Relaxed structures: Li3SbS3

In Li3SbS3, one Sb atom in 4 was replaced by Si, Zn or Pb. All runs used one cell of 28 atoms, in which the atoms and the lattice relaxed.

Si substituting for Sb in Li3SbS3 (R-3), 1 in 4, spin-polarized, relaxed in PBEsol (VASP):
{"group": "R3", "cell": {"a": 7.04, "c": 38.037}, "sites": [["Li", "9b", 0.0084, 0.2916, 0.6915], ["Li", "9b", 0.0164, 0.3745, 0.8585], ["Li", "9b", 0.0467, 0.6742, 0.4757], ["Li", "9b", 0.0486, 0.6967, 0.9748], ["S", "9b", 0.0101, 0.3762, 0.7922], ["S", "9b", 0.0111, 0.2894, 0.626], ["S", "9b", 0.0387, 0.682, 0.5393], ["S", "9b", 0.0443, 0.6999, 0.0391], ["Sb", "3a", 0, 0, 0.0867], ["Sb", "3a", 0, 0, 0.4127], ["Sb", "3a", 0, 0, 0.9064], ["Si", "3a", 0, 0, 0.6028]]}

Zn substituting for Sb in Li3SbS3 (R-3), 1 in 4, spin-polarized, relaxed in PBEsol (VASP):
{"group": "R3", "cell": {"a": 6.931, "c": 37.518}, "sites": [["Li", "9b", 0.0106, 0.7199, 0.6943], ["Li", "9b", 0.0176, 0.7123, 0.1883], ["Li", "9b", 0.0409, 0.3541, 0.9788], ["Li", "9b", 0.0519, 0.3784, 0.472], ["S", "9b", 0.0019, 0.6233, 0.7898], ["S", "9b", 0.0186, 0.705, 0.6282], ["S", "9b", 0.0426, 0.3523, 0.5383], ["S", "9b", 0.0498, 0.3463, 0.0442], ["Sb", "3a", 0, 0, 0.084], ["Sb", "3a", 0, 0, 0.5891], ["Sb", "3a", 0, 0, 0.9109], ["Zn", "3a", 0, 0, 0.4146]]}

Pb substituting for Sb in Li3SbS3 (R-3), 1 in 4, relaxed in PBEsol (VASP):
{"group": "R3", "cell": {"a": 7.01, "c": 38.671}, "sites": [["Li", "9b", 0.0106, 0.3677, 0.3568], ["Li", "9b", 0.016, 0.3025, 0.1911], ["Li", "9b", 0.0386, 0.667, 0.9758], ["Li", "9b", 0.0487, 0.6812, 0.4761], ["Pb", "3a", 0, 0, 0.5842], ["S", "9b", 0.0179, 0.3798, 0.7935], ["S", "9b", 0.0355, 0.6781, 0.0404], ["S", "9b", 0.04, 0.3439, 0.6271], ["S", "9b", 0.0455, 0.6889, 0.5391], ["Sb", "3a", 0, 0, 0.0898], ["Sb", "3a", 0, 0, 0.4104], ["Sb", "3a", 0, 0, 0.9154]]}
